Relaxed structures: TaNbC2

One point defect at a time was put into TaNbC2: C vacancy (next to 6 Nb); Ta-on-Nb antisite. The perfect cell has 32 atoms. Its lattice was held, and the atoms relaxed.

A neutral C vacancy (next to 6 Nb) in TaNbC2 (R-3m), 32-atom cell, relaxed in r2SCAN (VASP):
{"group": "R-3m", "cell": {"a": 6.326, "c": 31.019}, "sites": [["C", "3b", 0, 0, 0.5], ["C", "6c", 0, 0, 0.2502], ["C", "9d", 0, 0.5, 0.5], ["C", "9e", 0, 0.5, 0], ["C", "18h", 0.0005, 0.5003, 0.7503], ["Nb", "6c", 0, 0, 0.3739], ["Nb", "18h", 0.0098, 0.5049, 0.3765], ["Ta", "6c", 0, 0, 0.1245], ["Ta", "18h", 0.002, 0.501, 0.1241]]}

A neutral C vacancy (next to 6 Nb) in TaNbC2 (R-3m), 32-atom cell, relaxed in PBEsol (VASP):
{"group": "R-3m", "cell": {"a": 6.286, "c": 30.816}, "sites": [["C", "3b", 0, 0, 0.5], ["C", "6c", 0, 0, 0.2505], ["C", "9d", 0, 0.5, 0.5], ["C", "9e", 0, 0.5, 0], ["C", "18h", 0.0006, 0.5003, 0.75], ["Nb", "6c", 0, 0, 0.374], ["Nb", "18h", 0.0097, 0.5049, 0.3764], ["Ta", "6c", 0, 0, 0.1244], ["Ta", "18h", 0.0017, 0.5009, 0.1242]]}

A neutral Ta-on-Nb antisite in TaNbC2 (R-3m), 32-atom cell, relaxed in r2SCAN (VASP):
{"group": "R3m", "cell": {"a": 6.326, "c": 31.019}, "sites": [["C", "3a", 0, 0, 0.2507], ["C", "3a", 0, 0, 0.5], ["C", "3a", 0, 0, 0.7493], ["C", "3a", 0, 0, 0], ["C", "9b", 0.0002, 0.5001, 0], ["C", "9b", 0.0021, 0.5011, 0.7496], ["C", "9b", 0.1668, 0.3335, 0.584], ["C", "9b", 0.1677, 0.3354, 0.8331], ["Nb", "3a", 0, 0, 0.8747], ["Nb", "9b", 0, 0.5, 0.1249], ["Nb", "9b", 0.1669, 0.3339, 0.2085], ["Ta", "3a", 0, 0, 0.125], ["Ta", "3a", 0, 0, 0.3754], ["Ta", "3a", 0, 0, 0.6248], ["Ta", "9b", 0, 0.5, 0.6247], ["Ta", "9b", 0.0005, 0.5003, 0.3752]]}

A neutral Ta-on-Nb antisite in TaNbC2 (R-3m), 32-atom cell, relaxed in PBEsol (VASP):
{"group": "R3m", "cell": {"a": 6.286, "c": 30.816}, "sites": [["C", "3a", 0, 0, 0], ["C", "3a", 0, 0, 0.2504], ["C", "3a", 0, 0, 0.5], ["C", "3a", 0, 0, 0.7495], ["C", "9b", 0.0001, 0.5001, 0.7496], ["C", "9b", 0.0015, 0.5008, 0.5002], ["C", "9b", 0.1668, 0.3335, 0.3333], ["C", "9b", 0.1674, 0.3349, 0.5836], ["Nb", "3a", 0, 0, 0.1253], ["Nb", "9b", 0, 0.5, 0.875], ["Nb", "9b", 0.0004, 0.5002, 0.1249], ["Ta", "3a", 0, 0, 0.3752], ["Ta", "3a", 0, 0, 0.6246], ["Ta", "3a", 0, 0, 0.8749], ["Ta", "9b", 0, 0.5, 0.3752], ["Ta", "9b", 0.1669, 0.3338, 0.9582]]}
